Relaxed structures: TaMoTe4

In a sheet of TaMoTe4, a fraction x of the Te atoms was replaced by Se. Every composition used one cell of 6 atoms with 4 of these sites, and the atoms and the in-plane lattice relaxed.

A sheet of TaMoTe4, relaxed in PBEsol (GPAW):
6
Lattice="3.5323 0 0 0 6.1117 0 0 0 16.6308" pbc="T T F"
Te 0 0.998 6.415
Te 1.766 4.094 6.544
Ta 1.766 1.949 8.315
Mo 0 5.175 8.315
Te 1.766 4.094 10.087
Te 0 0.998 10.215

A sheet of TaMoTe4, relaxed in WC (SIESTA):
6
Lattice="3.5858 0 0 0 6.2072 0 0 0 16.6308" pbc="T T F"
Te 0 1.015 6.427
Te 1.793 4.158 6.508
Ta 1.793 2.019 8.315
Mo 0 5.213 8.315
Te 1.793 4.158 10.123
Te 0 1.015 10.204

A sheet of TaMoTe3Se, relaxed in PBEsol (GPAW):
6
Lattice="3.4346 0 0 0 6.0628 0 0 0 16.7228" pbc="T T F"
Te 1.717 4.057 6.478
Te 0 0.986 6.586
Ta 1.717 2.135 8.417
Mo 0 4.965 8.389
Se 1.717 4.086 10.042
Te 0 0.941 10.257

A sheet of TaMoTe3Se, relaxed in WC (SIESTA):
6
Lattice="3.5224 0 0 0 6.1323 0 0 0 16.7228" pbc="T T F"
Te 1.761 4.11 6.477
Te 0 1 6.578
Ta 1.761 2.137 8.425
Mo 0 5.031 8.389
Se 1.761 4.12 10.043
Te 0 0.967 10.256

A sheet of TaMoTe2Se2, relaxed in PBEsol (GPAW):
6
Lattice="3.3372 0 0 0 5.9694 0 0 0 16.6432" pbc="T T F"
Te 0 0.937 6.36
Se 1.669 3.991 6.708
Ta 1.669 2.001 8.342
Mo 0 4.991 8.313
Se 0 0.983 9.978
Te 1.669 4.002 10.228

A sheet of TaMoTe2Se2, relaxed in r2SCAN (VASP):
6
Lattice="3.5273 0 0 0 6.0798 0 0 0 16.6432" pbc="T T F"
Te 0 0.983 6.41
Se 1.764 4.063 6.78
Ta 1.764 1.983 8.322
Mo 0 5.095 8.334
Se 0 1.009 9.905
Te 1.764 4.084 10.179

A sheet of TaMoTe2Se2, relaxed in WC (SIESTA):
6
Lattice="3.4372 0 0 0 6.0368 0 0 0 16.6432" pbc="T T F"
Te 0 0.96 6.376
Se 1.719 4.034 6.703
Ta 1.719 2.022 8.334
Mo 0 5.033 8.319
Se 0 0.999 9.957
Te 1.719 4.048 10.241

A sheet of TaMoTeSe3, relaxed in PBEsol (GPAW):
6
Lattice="3.4013 0 0 0 5.9029 0 0 0 16.5637" pbc="T T F"
Te 1.701 3.955 6.457
Se 0 0.974 6.664
Ta 1.701 1.919 8.341
Mo 0 4.954 8.313
Se 1.701 3.956 9.914
Se 0 0.959 10.001

A sheet of TaMoTeSe3, relaxed in WC (SIESTA):
6
Lattice="3.4319 0 0 0 5.9531 0 0 0 16.5637" pbc="T T F"
Te 1.716 3.986 6.421
Se 0 0.986 6.653
Ta 1.716 1.953 8.344
Mo 0 4.979 8.314
Se 1.716 3.985 9.946
Se 0 0.97 10.014

A sheet of TaMoSe4, relaxed in PBEsol (GPAW):
6
Lattice="3.3525 0 0 0 5.8125 0 0 0 16.4842" pbc="T T F"
Se 0 0.945 6.572
Se 1.676 3.899 6.588
Ta 1.676 1.93 8.242
Mo 0 4.843 8.242
Se 0 0.945 9.912
Se 1.676 3.899 9.896

A sheet of TaMoSe4, relaxed in WC (SIESTA):
6
Lattice="3.3818 0 0 0 5.8641 0 0 0 16.4842" pbc="T T F"
Se 0 0.958 6.555
Se 1.691 3.929 6.564
Ta 1.691 1.952 8.242
Mo 0 4.881 8.242
Se 0 0.958 9.929
Se 1.691 3.929 9.92
